Relaxed structures: CsRbMnHgF6

The Cs and Rb atoms of CsRbMnHgF6 were arranged in different patterns on the sites that they share. All patterns used one cell of 20 atoms with 4 of these sites, and the atoms and the lattice relaxed.

CsRbMnHgF6 (I-4m2), spin-polarized, relaxed in PBEsol (VASP):
{"group": "I-4m2", "cell": {"a": 6.522, "c": 9.243}, "sites": [["Cs", "2c", 0, 0.5, 0.25], ["F", "4e", 0, 0, 0.1977], ["F", "8g", 0.1982, 0.1982, 0], ["Hg", "2b", 0, 0, 0.5], ["Mn", "2a", 0, 0, 0], ["Rb", "2d", 0, 0.5, 0.75]]}
